Relaxed structures: La4Mg3Ga

Hydrostatic pressure was applied to La4Mg3Ga. The atoms and the lattice relaxed at each pressure.

La4Mg3Ga (R-3m), relaxed in LDA (VASP):
{"group": "R-3m", "cell": {"a": 5.374, "c": 26.349}, "sites": [["Ga", "3b", 0, 0, 0.5], ["La", "6c", 0, 0, 0.129], ["La", "6c", 0, 0, 0.3796], ["Mg", "3a", 0, 0, 0], ["Mg", "6c", 0, 0, 0.2546]]}

La4Mg3Ga (R-3m), relaxed in BEEF-vdW (VASP):
{"group": "R-3m", "cell": {"a": 5.543, "c": 27.188}, "sites": [["Ga", "3b", 0, 0, 0.5], ["La", "6c", 0, 0, 0.1291], ["La", "6c", 0, 0, 0.3795], ["Mg", "3a", 0, 0, 0], ["Mg", "6c", 0, 0, 0.2548]]}

La4Mg3Ga (R-3m), relaxed in HISS (our DFT code):
{"group": "R-3m", "cell": {"a": 5.553, "c": 27.319}, "sites": [["Ga", "3b", 0, 0, 0.5], ["La", "6c", 0, 0, 0.1302], ["La", "6c", 0, 0, 0.3806], ["Mg", "3a", 0, 0, 0], ["Mg", "6c", 0, 0, 0.2559]]}

La4Mg3Ga (R-3m), relaxed in vdW-DF2 (SIESTA):
{"group": "R-3m", "cell": {"a": 5.634, "c": 27.601}, "sites": [["Ga", "3b", 0, 0, 0.5], ["La", "6c", 0, 0, 0.1277], ["La", "6c", 0, 0, 0.3783], ["Mg", "3a", 0, 0, 0], ["Mg", "6c", 0, 0, 0.2545]]}

La4Mg3Ga (R-3m), at 1 GPa, relaxed in r2SCAN (our DFT code):
{"group": "R-3m", "cell": {"a": 5.488, "c": 26.968}, "sites": [["Ga", "3b", 0, 0, 0.5], ["La", "6c", 0, 0, 0.1298], ["La", "6c", 0, 0, 0.3803], ["Mg", "3a", 0, 0, 0], ["Mg", "6c", 0, 0, 0.2557]]}

La4Mg3Ga (R-3m), at 1 GPa, relaxed in PBEsol (our DFT code):
{"group": "R-3m", "cell": {"a": 5.396, "c": 26.463}, "sites": [["Ga", "3b", 0, 0, 0.5], ["La", "6c", 0, 0, 0.1289], ["La", "6c", 0, 0, 0.3794], ["Mg", "3a", 0, 0, 0], ["Mg", "6c", 0, 0, 0.2544]]}

La4Mg3Ga (R-3m), at 1 GPa, relaxed in BEEF-vdW (VASP):
{"group": "R-3m", "cell": {"a": 5.495, "c": 26.959}, "sites": [["Ga", "3b", 0, 0, 0.5], ["La", "6c", 0, 0, 0.1289], ["La", "6c", 0, 0, 0.3793], ["Mg", "3a", 0, 0, 0], ["Mg", "6c", 0, 0, 0.2546]]}

La4Mg3Ga (R-3m), at 1 GPa, relaxed in HSE06 (our DFT code):
{"group": "R-3m", "cell": {"a": 5.49, "c": 26.982}, "sites": [["Ga", "3b", 0, 0, 0.5], ["La", "6c", 0, 0, 0.1295], ["La", "6c", 0, 0, 0.3799], ["Mg", "3a", 0, 0, 0], ["Mg", "6c", 0, 0, 0.2551]]}

La4Mg3Ga (R-3m), at 1 GPa, relaxed in vdW-DF2 (SIESTA):
{"group": "R-3m", "cell": {"a": 5.585, "c": 27.356}, "sites": [["Ga", "3b", 0, 0, 0.5], ["La", "6c", 0, 0, 0.1277], ["La", "6c", 0, 0, 0.378], ["Mg", "3a", 0, 0, 0], ["Mg", "6c", 0, 0, 0.2542]]}

La4Mg3Ga (R-3m), at 2 GPa, relaxed in r2SCAN (our DFT code):
{"group": "R-3m", "cell": {"a": 5.446, "c": 26.751}, "sites": [["Ga", "3b", 0, 0, 0.5], ["La", "6c", 0, 0, 0.1294], ["La", "6c", 0, 0, 0.38], ["Mg", "3a", 0, 0, 0], ["Mg", "6c", 0, 0, 0.2555]]}

La4Mg3Ga (R-3m), at 2 GPa, relaxed in PBEsol (our DFT code):
{"group": "R-3m", "cell": {"a": 5.357, "c": 26.267}, "sites": [["Ga", "3b", 0, 0, 0.5], ["La", "6c", 0, 0, 0.1287], ["La", "6c", 0, 0, 0.3792], ["Mg", "3a", 0, 0, 0], ["Mg", "6c", 0, 0, 0.2543]]}

La4Mg3Ga (R-3m), at 2 GPa, relaxed in BEEF-vdW (VASP):
{"group": "R-3m", "cell": {"a": 5.453, "c": 26.747}, "sites": [["Ga", "3b", 0, 0, 0.5], ["La", "6c", 0, 0, 0.1287], ["La", "6c", 0, 0, 0.3792], ["Mg", "3a", 0, 0, 0], ["Mg", "6c", 0, 0, 0.2545]]}

La4Mg3Ga (R-3m), at 2 GPa, relaxed in HSE06 (our DFT code):
{"group": "R-3m", "cell": {"a": 5.449, "c": 26.767}, "sites": [["Ga", "3b", 0, 0, 0.5], ["La", "6c", 0, 0, 0.1292], ["La", "6c", 0, 0, 0.3796], ["Mg", "3a", 0, 0, 0], ["Mg", "6c", 0, 0, 0.2549]]}

La4Mg3Ga (R-3m), at 2 GPa, relaxed in vdW-DF2 (SIESTA):
{"group": "R-3m", "cell": {"a": 5.541, "c": 27.143}, "sites": [["Ga", "3b", 0, 0, 0.5], ["La", "6c", 0, 0, 0.1275], ["La", "6c", 0, 0, 0.378], ["Mg", "3a", 0, 0, 0], ["Mg", "6c", 0, 0, 0.2542]]}

La4Mg3Ga (R-3m), at 3 GPa, relaxed in r2SCAN (our DFT code):
{"group": "R-3m", "cell": {"a": 5.407, "c": 26.553}, "sites": [["Ga", "3b", 0, 0, 0.5], ["La", "6c", 0, 0, 0.1292], ["La", "6c", 0, 0, 0.3797], ["Mg", "3a", 0, 0, 0], ["Mg", "6c", 0, 0, 0.2552]]}

La4Mg3Ga (R-3m), at 3 GPa, relaxed in PBEsol (our DFT code):
{"group": "R-3m", "cell": {"a": 5.321, "c": 26.086}, "sites": [["Ga", "3b", 0, 0, 0.5], ["La", "6c", 0, 0, 0.1285], ["La", "6c", 0, 0, 0.379], ["Mg", "3a", 0, 0, 0], ["Mg", "6c", 0, 0, 0.2541]]}

La4Mg3Ga (R-3m), at 3 GPa, relaxed in LDA (VASP):
{"group": "R-3m", "cell": {"a": 5.266, "c": 25.81}, "sites": [["Ga", "3b", 0, 0, 0.5], ["La", "6c", 0, 0, 0.1285], ["La", "6c", 0, 0, 0.379], ["Mg", "3a", 0, 0, 0], ["Mg", "6c", 0, 0, 0.2541]]}

La4Mg3Ga (R-3m), at 3 GPa, relaxed in BEEF-vdW (VASP):
{"group": "R-3m", "cell": {"a": 5.414, "c": 26.548}, "sites": [["Ga", "3b", 0, 0, 0.5], ["La", "6c", 0, 0, 0.1283], ["La", "6c", 0, 0, 0.3789], ["Mg", "3a", 0, 0, 0], ["Mg", "6c", 0, 0, 0.2543]]}

La4Mg3Ga (R-3m), at 3 GPa, relaxed in HSE06 (our DFT code):
{"group": "R-3m", "cell": {"a": 5.41, "c": 26.569}, "sites": [["Ga", "3b", 0, 0, 0.5], ["La", "6c", 0, 0, 0.129], ["La", "6c", 0, 0, 0.3794], ["Mg", "3a", 0, 0, 0], ["Mg", "6c", 0, 0, 0.2546]]}

La4Mg3Ga (R-3m), at 3 GPa, relaxed in HISS (our DFT code):
{"group": "R-3m", "cell": {"a": 5.429, "c": 26.686}, "sites": [["Ga", "3b", 0, 0, 0.5], ["La", "6c", 0, 0, 0.1295], ["La", "6c", 0, 0, 0.3799], ["Mg", "3a", 0, 0, 0], ["Mg", "6c", 0, 0, 0.2552]]}

La4Mg3Ga (R-3m), at 3 GPa, relaxed in vdW-DF2 (SIESTA):
{"group": "R-3m", "cell": {"a": 5.501, "c": 26.945}, "sites": [["Ga", "3b", 0, 0, 0.5], ["La", "6c", 0, 0, 0.1274], ["La", "6c", 0, 0, 0.3778], ["Mg", "3a", 0, 0, 0], ["Mg", "6c", 0, 0, 0.254]]}
